Relaxed structures: MgZn5O6

In MgZn5O6, one Zn atom in 10 (site 3 of 5) was replaced by Cu, Ga or Ag. All runs used one cell of 24 atoms, in which the atoms and the lattice relaxed.

MgZn5O6 (Pm), relaxed in r2SCAN+D3(BJ):
{"group": "Pm", "cell": {"a": 5.549, "b": 3.215, "c": 7.855, "beta": 90.14}, "sites": [["Mg", "1b", 0.8347, 0.5, 0.6673], ["O", "1a", 0.3335, 0, 0.417], ["O", "1a", 0.6667, 0, 0.0828], ["O", "1a", 0.9975, 0, 0.749], ["O", "1b", 0.1664, 0.5, 0.0833], ["O", "1b", 0.5019, 0.5, 0.7493], ["O", "1b", 0.8332, 0.5, 0.4182], ["Zn", "1a", 0.0009, 0, 0.9991], ["Zn", "1a", 0.3319, 0, 0.6684], ["Zn", "1a", 0.6677, 0, 0.3326], ["Zn", "1b", 0.1662, 0.5, 0.3334], ["Zn", "1b", 0.4994, 0.5, 0.9995]]}

MgZn5O6 (Pm), relaxed in HSE06:
{"group": "Pm", "cell": {"a": 5.588, "b": 3.234, "c": 7.908, "beta": 90.1}, "sites": [["Mg", "1b", 0.8346, 0.5, 0.6673], ["O", "1a", 0.3334, 0, 0.417], ["O", "1a", 0.6667, 0, 0.083], ["O", "1a", 0.9974, 0, 0.7487], ["O", "1b", 0.1664, 0.5, 0.0831], ["O", "1b", 0.5023, 0.5, 0.7493], ["O", "1b", 0.8333, 0.5, 0.4185], ["Zn", "1a", 0.0006, 0, 0.9989], ["Zn", "1a", 0.3321, 0, 0.6683], ["Zn", "1a", 0.6676, 0, 0.333], ["Zn", "1b", 0.1661, 0.5, 0.3334], ["Zn", "1b", 0.4995, 0.5, 0.9996]]}

Cu substituting for Zn (site 3 of 5) in MgZn5O6 (Pm), 1 in 10, spin-polarized, relaxed in r2SCAN:
24
Lattice="-5.5548 3.2279 -0.0165 5.5548 3.2279 0.0165 -0.0235 -3.2279 -7.8835" pbc="T T T"
Zn -2.788 -1.609 -7.886
Zn -2.788 1.609 -7.886
Zn -0.024 3.228 -7.878
O -0.013 0 -5.912
O -2.804 1.611 -5.911
O 2.751 1.617 -5.894
O -0.009 3.228 -5.911
Mg 0.892 -1.615 -5.26
Zn -1.872 0 -5.273
Zn 3.687 0 -5.258
Mg 0.892 1.615 -5.26
O -1.897 0 -3.269
O -4.657 1.631 -3.322
O 0.898 1.596 -3.306
O -1.87 3.228 -3.292
Zn 1.819 0 -2.616
Zn -0.937 1.625 -2.626
Cu 1.866 3.228 -2.626
Zn -0.937 4.831 -2.626
O -0.909 1.619 -0.66
O -3.693 3.228 -0.662
O -0.909 4.837 -0.66
O 1.889 3.228 -0.638
Zn 0.019 3.228 -0.001

Cu substituting for Zn (site 3 of 5) in MgZn5O6 (Pm), 1 in 10, spin-polarized, relaxed in PBEsol:
24
Lattice="-5.5542 3.2199 0.0059 5.5542 3.2199 -0.0059 0.0083 -3.2199 -7.8845" pbc="T T T"
Zn 2.79 -1.605 -7.885
Zn 0.014 0 -7.883
Zn 5.557 0 -7.883
Zn 2.79 1.605 -7.885
O 0.018 0 -5.913
O -2.771 1.608 -5.906
O 2.783 1.612 -5.912
O 0.015 3.22 -5.912
Mg 0.927 -1.613 -5.262
Zn -1.834 0 -5.269
Zn 3.716 0 -5.276
Mg 0.927 1.613 -5.262
O -1.856 0 -3.286
O -4.633 1.618 -3.284
O 0.922 1.601 -3.29
O -1.853 3.22 -3.286
Zn -0.927 1.61 -2.623
Zn 4.627 1.609 -2.629
Zn -3.708 3.22 -2.608
Cu 1.84 3.22 -2.644
O -0.921 1.611 -0.659
O -0.921 4.828 -0.659
O -3.698 3.22 -0.645
O 1.859 3.22 -0.644

Cu substituting for Zn (site 3 of 5) in MgZn5O6 (Pm), 1 in 10, spin-polarized, relaxed in r2SCAN+D3(BJ):
24
Lattice="-5.5415 3.2143 -0.0254 5.5415 3.2143 0.0254 -0.0362 -3.2143 -7.8548" pbc="T T T"
Zn -2.79 -1.599 -7.861
Zn -2.79 1.599 -7.861
Zn -0.036 3.214 -7.851
O -0.022 0 -5.89
O -2.808 1.603 -5.893
O 2.734 1.611 -5.867
O -0.019 3.214 -5.89
Zn -1.875 0 -5.252
Mg 0.88 -1.609 -5.241
Zn 3.668 0 -5.233
Mg 0.88 1.609 -5.241
O -1.896 0 -3.255
O -4.656 1.624 -3.321
O 0.886 1.591 -3.295
O -1.875 3.214 -3.284
Zn 1.805 0 -2.606
Zn -0.942 1.62 -2.618
Cu 1.854 3.214 -2.612
Zn -0.942 4.808 -2.618
O -0.904 1.614 -0.658
O -3.684 3.214 -0.668
O -0.904 4.815 -0.658
O 1.892 3.214 -0.634
Zn 0.027 3.214 -0.002

Cu substituting for Zn (site 3 of 5) in MgZn5O6 (Pm), 1 in 10, spin-polarized, relaxed in HSE06:
24
Lattice="-5.5768 3.2367 -0.0138 5.5768 3.2367 0.0138 -0.0197 -3.2367 -7.9128" pbc="T T T"
Zn -2.799 -1.615 -7.915
Zn -0.005 0 -7.907
Zn -2.799 1.615 -7.915
Zn -0.019 3.237 -7.905
O -0.01 0 -5.926
O -2.816 1.617 -5.932
O 2.761 1.62 -5.919
O -0.003 3.237 -5.93
Mg 0.9 -1.619 -5.28
Zn -1.878 0 -5.293
Zn 3.705 0 -5.278
Mg 0.9 1.619 -5.28
O -1.909 0 -3.281
O -4.668 1.634 -3.336
O 0.908 1.603 -3.322
O -1.871 3.237 -3.304
Zn 1.833 0 -2.631
Zn -0.936 1.628 -2.635
Cu 1.884 3.237 -2.641
Zn -0.936 4.845 -2.635
O -0.916 1.622 -0.66
O -3.71 3.237 -0.666
O -0.916 4.851 -0.66
O 1.887 3.237 -0.644

Ga substituting for Zn (site 3 of 5) in MgZn5O6 (Pm), 1 in 10, relaxed in r2SCAN:
24
Lattice="-5.5867 3.2374 0.0057 5.5867 3.2374 -0.0057 0.008 -3.2374 -7.9037" pbc="T T T"
Zn -2.774 -1.605 -7.899
Zn -0.01 0 -7.877
Zn -2.774 1.605 -7.899
Zn 0.004 3.237 -7.893
O 0.021 0 -5.89
O -2.808 1.623 -5.93
O 2.779 1.614 -5.935
O 0.022 3.237 -5.914
Mg 0.927 -1.626 -5.289
Zn -1.864 0 -5.311
Zn 3.738 0 -5.302
Mg 0.927 1.626 -5.289
O -1.937 0 -3.265
O -4.607 1.542 -3.276
O 0.98 1.696 -3.282
O -1.858 3.237 -3.306
Zn -0.936 1.636 -2.613
Zn -3.703 3.237 -2.61
Ga 1.867 3.237 -2.63
Zn -0.936 4.838 -2.613
O 1.859 3.237 -0.755
O -3.727 3.237 -0.656
O -0.923 1.621 -0.65
O -0.923 4.854 -0.65

Ga substituting for Zn (site 3 of 5) in MgZn5O6 (Pm), 1 in 10, relaxed in PBEsol:
24
Lattice="-5.5817 3.2376 0.0058 5.5817 3.2376 -0.0058 0.0082 -3.2376 -7.8997" pbc="T T T"
Zn -2.77 -1.603 -7.894
Zn -0.013 0 -7.875
Zn -2.77 1.603 -7.894
Zn 0.003 3.238 -7.891
O 0.014 0 -5.894
O -2.8 1.623 -5.928
O 2.782 1.614 -5.934
O 0.016 3.238 -5.917
Mg 0.924 -1.625 -5.287
Zn -1.863 0 -5.309
Zn 3.734 0 -5.301
Mg 0.924 1.625 -5.287
O -1.926 0 -3.265
O -4.605 1.548 -3.269
O 0.977 1.689 -3.275
O -1.856 3.238 -3.306
Zn -0.936 1.638 -2.612
Zn -3.698 3.238 -2.606
Ga 1.867 3.238 -2.623
Zn -0.936 4.837 -2.612
O -0.922 1.62 -0.652
O -3.723 3.238 -0.653
O 1.859 3.238 -0.741
O -0.922 4.855 -0.652

Ga substituting for Zn (site 3 of 5) in MgZn5O6 (Pm), 1 in 10, relaxed in r2SCAN+D3(BJ):
24
Lattice="-5.5671 3.2267 0.0059 5.5671 3.2267 -0.0059 0.0084 -3.2267 -7.8765" pbc="T T T"
Zn -2.765 -1.6 -7.871
Zn -2.765 1.6 -7.871
Zn 0.005 3.227 -7.865
Zn -0.009 0 -7.849
O 0.021 0 -5.868
O -2.798 1.618 -5.908
O 2.769 1.609 -5.914
O 0.022 3.227 -5.893
Mg 0.924 -1.62 -5.27
Zn -1.857 0 -5.292
Zn 3.725 0 -5.284
Mg 0.924 1.62 -5.27
O -1.929 0 -3.254
O -4.591 1.538 -3.266
O 0.976 1.689 -3.272
O -1.851 3.227 -3.295
Zn -0.932 1.63 -2.604
Zn -3.691 3.227 -2.603
Ga 1.86 3.227 -2.621
Zn -0.932 4.823 -2.604
O 1.853 3.227 -0.751
O -3.714 3.227 -0.654
O -0.919 1.616 -0.647
O -0.919 4.838 -0.647

Ga substituting for Zn (site 3 of 5) in MgZn5O6 (Pm), 1 in 10, relaxed in HSE06:
24
Lattice="-5.6056 3.2469 0.0048 5.6056 3.2469 -0.0048 0.0068 -3.2469 -7.9302" pbc="T T T"
Zn -0.009 0 -7.903
Zn 0.006 3.247 -7.917
O -2.819 1.628 -5.951
O 2.787 1.619 -5.955
O 0.021 0 -5.907
O 0.021 3.247 -5.931
Mg 0.932 -1.632 -5.307
Zn -1.872 0 -5.327
Zn 3.749 0 -5.316
Mg 0.932 1.632 -5.307
O -1.949 0 -3.272
O -4.623 1.543 -3.29
O 0.983 1.704 -3.295
O -1.863 3.247 -3.314
Zn -0.939 1.643 -2.618
Zn -3.715 3.247 -2.622
Ga 1.871 3.247 -2.644
Zn -0.939 4.851 -2.618
O 1.865 3.247 -0.768
O -0.927 1.626 -0.65
O -3.74 3.247 -0.661
O -0.927 4.868 -0.65
Zn -2.794 1.638 0.003
Zn -2.794 4.856 0.003

Ag substituting for Zn (site 3 of 5) in MgZn5O6 (Pm), 1 in 10, spin-polarized, relaxed in r2SCAN:
24
Lattice="-5.6007 3.2432 -0.0184 5.6007 3.2432 0.0184 -0.0261 -3.2432 -7.9832" pbc="T T T"
Zn -2.784 -1.59 -7.942
Zn -2.784 1.59 -7.942
O -0.031 0 -6.03
O -2.814 1.607 -5.959
O -0.014 3.243 -6.014
O 2.787 1.636 -5.94
Mg 0.894 -1.608 -5.383
Mg 0.894 1.608 -5.383
Zn -1.861 0 -5.333
Zn 3.72 0 -5.326
O -1.766 0 -3.37
O 0.827 1.477 -3.431
O -4.773 1.767 -3.45
O -1.885 3.243 -3.338
Zn 1.848 0 -2.651
Zn -0.957 1.634 -2.662
Zn -0.957 4.852 -2.662
Ag 1.795 3.243 -2.581
O -0.917 1.625 -0.688
O -3.715 3.243 -0.684
O -0.917 4.862 -0.688
O 1.916 3.243 -0.378
Zn 0.003 0 -0.013
Zn 0.001 3.243 -0.005

Ag substituting for Zn (site 3 of 5) in MgZn5O6 (Pm), 1 in 10, spin-polarized, relaxed in PBEsol:
24
Lattice="-5.5992 3.2414 -0.0198 5.5992 3.2414 0.0198 -0.0282 -3.2414 -7.9662" pbc="T T T"
Zn -2.784 -1.59 -7.929
Zn -2.784 1.59 -7.929
O -0.033 0 -6.022
O -0.019 3.241 -6.002
O -2.809 1.607 -5.949
O 2.79 1.635 -5.929
Mg 0.893 -1.608 -5.369
Mg 0.893 1.608 -5.369
Zn -1.86 0 -5.321
Zn 3.719 0 -5.315
O -1.773 0 -3.359
O 0.828 1.478 -3.412
O -4.771 1.764 -3.432
O -1.887 3.241 -3.331
Zn -0.96 1.632 -2.657
Zn -0.96 4.85 -2.657
Zn 1.847 0 -2.639
Ag 1.79 3.241 -2.585
O -0.917 1.623 -0.685
O -3.714 3.241 -0.677
O -0.917 4.86 -0.685
O 1.917 3.241 -0.392
Zn 0.002 0 -0.012
Zn 0.002 3.241 -0.012

Ag substituting for Zn (site 3 of 5) in MgZn5O6 (Pm), 1 in 10, spin-polarized, relaxed in r2SCAN+D3(BJ):
24
Lattice="-5.5804 3.2314 -0.0205 5.5804 3.2314 0.0205 -0.0291 -3.2314 -7.9565" pbc="T T T"
Zn -2.773 -1.581 -7.915
Zn -2.773 1.581 -7.915
O -0.033 0 -6.01
O -0.015 3.231 -5.996
O -2.806 1.6 -5.939
O 2.774 1.631 -5.919
Mg 0.889 -1.602 -5.367
Mg 0.889 1.602 -5.367
Zn -1.857 0 -5.311
Zn 3.704 0 -5.308
O -1.767 0 -3.354
O 0.822 1.472 -3.423
O -4.759 1.76 -3.443
O -1.881 3.231 -3.33
Zn -0.957 1.629 -2.654
Zn -0.957 4.834 -2.654
Zn 1.839 0 -2.643
Ag 1.78 3.231 -2.564
O -0.911 1.619 -0.687
O -3.7 3.231 -0.685
O -0.911 4.843 -0.687
O 1.914 3.231 -0.372
Zn 0.004 0 -0.014
Zn 0.004 3.231 -0.005

Ag substituting for Zn (site 3 of 5) in MgZn5O6 (Pm), 1 in 10, spin-polarized, relaxed in HSE06:
24
Lattice="-5.6089 3.2598 -0.0047 5.6089 3.2598 0.0047 -0.0065 -3.2598 -8.0107" pbc="T T T"
Zn -2.784 -1.613 -7.967
Zn -0.012 0 -8.009
Zn -2.784 1.613 -7.967
O -0.014 0 -6.044
O -2.808 1.621 -5.974
O 2.8 1.639 -5.969
O 0.006 3.26 -6.023
Mg 0.909 -1.613 -5.396
Zn -1.857 0 -5.372
Mg 0.909 1.613 -5.396
Zn 3.739 0 -5.347
O -1.764 0 -3.388
O 0.847 1.48 -3.439
O -4.761 1.78 -3.444
O -1.869 3.26 -3.339
Zn -0.943 1.645 -2.66
Zn -3.737 3.26 -2.655
Zn -0.943 4.875 -2.66
Ag 1.828 3.26 -2.641
O -0.924 1.63 -0.682
O -3.722 3.26 -0.667
O -0.924 4.89 -0.682
O 1.902 3.26 -0.419
Zn 0.001 0 -0.003
